Monoclinic SrCaN from first principles

This crystal was built from Ba2N (R-3m) by making a 1 + 1 superlattice of Ba and Sr (11-20) planes, then replacing Ba by Ca.

Method
We optimised the atoms and lattice with plane-wave PBE, keeping the symmetry. For comparison we relaxed it with the machine-learned potential PET-MAD-S 1.6 and r2SCAN.

Computing times, on virtual CPUs of a shared Intel Xeon (Granite Rapids) server
Method | k-points | One run
PBE | 10×6×6 | 44 s on 1 CPU
r2SCAN | 10×6×6 | 2.3 min on 1 CPU
PET-MAD-S 1.6 | n/a | under 1 s on 1 CPU
One run is the wall time to compute the 6-atom cell from scratch, at fixed geometry with those k-points, plus any analysis of its bands, orbitals and charges, which differs between methods.

The density of states is a broadened average over interpolated bands, and can be 20% or more from the value at the Fermi level itself.

Structure
The crystal is monoclinic (P2/m). Its primitive cell in fractional coordinates:
a, b, c = 3.732, 6.433, 6.941 Å; α, β, γ = 104.06°, 90°, 90°
N 0 0 0
N 0.5 0.5 0
Sr 0 0.7188 0.216
Sr 0 0.2812 0.784
Ca 0.5 0.2164 0.1738
Ca 0.5 0.7836 0.8262

Properties
Property | Method and value
Formation energy (eV/atom) | PBE gives −0.634, PET-MAD-S 1.6 gives −0.788, r2SCAN gives −0.783
Volume per atom (Å³) | PBE gives 26.94, PET-MAD-S 1.6 gives 26.53, r2SCAN gives 26.85
Bulk modulus (GPa) | PET-MAD-S 1.6 gives 31
Density of states within 0.4 eV of E_F (states/eV per atom) | PBE gives 0.32, r2SCAN gives 0.28

It has no band gap in PBE, and the states at the Fermi level are mainly Sr p and Sr d.

Stability
At 0 K, PET-MAD-S 1.6 finds no imaginary vibration in a supercell of 48 atoms.